Computed properties of ReBC (Pmm2)

The starting structure is that of RuB2 (Pmmn), with half of the B replaced by C and Ru replaced by Re in one ordered arrangement.

PBE: plane-wave DFT (VASP), gave the structure
PET-OMat-S: machine-learned potential, relaxed for itself

Computing times, on virtual CPUs of a shared server
Method | k-points | One run
PBE (VASP) | 14×9×10 | 1.8 min on 1 CPU
LAK (VASP) | 14×9×10 | 5 min on 1 CPU
PET-OMat-S | n/a | under 1 s on 1 CPU
One run is the wall time to compute the 6-atom cell from scratch, at fixed geometry with those k-points, plus any analysis of its bands, orbitals and charges, which differs between methods.

A machine-learned potential finds that this structure, once disturbed, distorts and gains at least 36 meV per atom. The density of states is a broadened average over interpolated bands, and can be 20% or more from the value at the Fermi level itself. The formation energy's elemental references include diamond-cubic C.

{"space_group": "Pmm2 (No. 25)", "abc_angstrom": [2.801, 4.519, 4.213], "angles": [90, 90, 90], "sites": [["B", "2g", 0, 0.1941, 0.4086], ["C", "2h", 0.5, 0.3248, 0.5896], ["Re", "1a", 0, 0, 0.8902], ["Re", "1d", 0.5, 0.5, 0.1135]]}

At 0 K, PET-OMat-S finds it unstable against strain. In PBE it is unstable against its elements.

Property | PBE | PET-OMat-S
Formation energy (eV/atom) | 0.338 | 0.314
Volume per atom (Å³) | 8.89 | 8.83
Density of states at E_F (states/eV per atom) | 0.39 | n/a

It has no band gap in PBE, and the states at the Fermi level are mainly Re d.